Computed properties of YBi2Cu3O6 (C2/m)

This crystal was derived from YCuO2 (R-3m) by replacing 66.7% of the Y by Bi in an ordered pattern.

The geometry is from HSE06 (VASP, 520 eV cutoff) under symmetry constraints. Values from r2SCAN (VASP) and the machine-learned potential SevenNet-0+D3(BJ) follow a separate relaxation.

Computing times, on virtual CPUs of a shared Intel Xeon server
Method | k-points | One run
HSE06 (VASP) | 2×2×2 | 6.4 min on 8 CPUs
r2SCAN (VASP) | 5×5×5 | 4.1 min on 16 CPUs
SevenNet-0+D3(BJ) | n/a | under 1 s on 1 CPU
One run is the wall time to compute the 12-atom cell from scratch, at fixed geometry with those k-points, plus any analysis of its bands, orbitals and charges, which differs between methods. Semilocal runs correct the energies, forces and stresses of HSE06 (VASP) for a coarse k-mesh, and a single run's time leaves them out.

A machine-learned potential finds that this structure, once disturbed, distorts and gains at least 15 meV per atom. Spin-orbit coupling is left out of the properties listed below, though the crystal holds Bi. The HSE06 k-mesh is coarse, which can put its gap about 0.1 eV off.

data_YBi2Cu3O6
_symmetry_space_group_name_H-M 'C2/m'
_symmetry_Int_Tables_number 12
_cell_length_a 6.283
_cell_length_b 10.884
_cell_length_c 6.152
_cell_angle_alpha 90
_cell_angle_beta 109.88
_cell_angle_gamma 90
loop_
_atom_site_label
_atom_site_fract_x
_atom_site_fract_y
_atom_site_fract_z
O1 0.4013 0.3396 0.1848
O2 0.3823 0 0.1851
Cu1 0 0.1611 0.5
Cu2 0 0.5 0.5
Bi1 0 0.3333 0
Y1 0 0 0

Y has 6 O at 2.28 Å; Bi has 6 O at 2.39 Å.

At 0 K, SevenNet-0+D3(BJ) finds it unstable, with imaginary vibration at the zone centre (down to 85i cm⁻¹).

Property | Method and value
Band gap (eV) | HSE06 gives 2.86, r2SCAN gives 1.89
Formation energy (eV/atom) | HSE06 gives −1.433, r2SCAN gives −1.497, SevenNet-0+D3(BJ) gives −1.386
Volume per atom (Å³) | HSE06 gives 16.49, r2SCAN gives 16.54, SevenNet-0+D3(BJ) gives 16.57
Harmonic-mean electron mass (m_e) | r2SCAN gives 1.534

In HSE06 the valence edge is mainly O p and Cu d; the conduction edge is mainly Bi p and O p.